Relaxed structures: SrTiO3

The amount of Gd in SrTiO3 was varied, by putting it in place of one Ti atom in cells of 70, 40 and 20 atoms. In each cell the atoms and the lattice relaxed.

Gd substituting for Ti in SrTiO3 (Pm-3m), 7.14% Gd, spin-polarized, relaxed in PBEsol:
{"group": "R-3", "cell": {"a": 14.697, "c": 13.528}, "sites": [["Gd", "3b", 0, 0, 0.5], ["O", "18f", 0.0019, 0.8792, 0.4098], ["O", "18f", 0.009, 0.513, 0.2517], ["O", "18f", 0.0134, 0.6261, 0.0801], ["O", "18f", 0.0297, 0.6127, 0.5821], ["O", "18f", 0.0339, 0.1219, 0.0831], ["O", "18f", 0.0673, 0.8677, 0.7502], ["O", "18f", 0.0745, 0.8455, 0.2433], ["Sr", "6c", 0, 0, 0.2447], ["Sr", "18f", 0.0471, 0.2449, 0.4171], ["Sr", "18f", 0.0474, 0.236, 0.9177], ["Ti", "3a", 0, 0, 0], ["Ti", "18f", 0.0477, 0.2379, 0.169], ["Ti", "18f", 0.0499, 0.2406, 0.6682]]}

Gd substituting for Ti in SrTiO3 (Pm-3m), 12.5% Gd, spin-polarized, relaxed in PBEsol:
{"group": "Pm-3m", "cell": {"a": 7.89}, "sites": [["Gd", "1a", 0, 0, 0], ["O", "6e", 0, 0, 0.2657], ["O", "6f", 0.2515, 0.5, 0.5], ["O", "12h", 0, 0.2523, 0.5], ["Sr", "8g", 0.2552, 0.2552, 0.2552], ["Ti", "1b", 0.5, 0.5, 0.5], ["Ti", "3c", 0, 0.5, 0.5], ["Ti", "3d", 0, 0, 0.5]]}

Gd substituting for Ti in SrTiO3 (Pm-3m), 25% Gd, spin-polarized, relaxed in PBEsol:
{"group": "Im-3m", "cell": {"a": 8.006}, "sites": [["Gd", "2a", 0, 0, 0], ["O", "12d", 0, 0.25, 0.5], ["O", "12e", 0, 0, 0.2661], ["Sr", "8c", 0.25, 0.25, 0.25], ["Ti", "6b", 0, 0, 0.5]]}
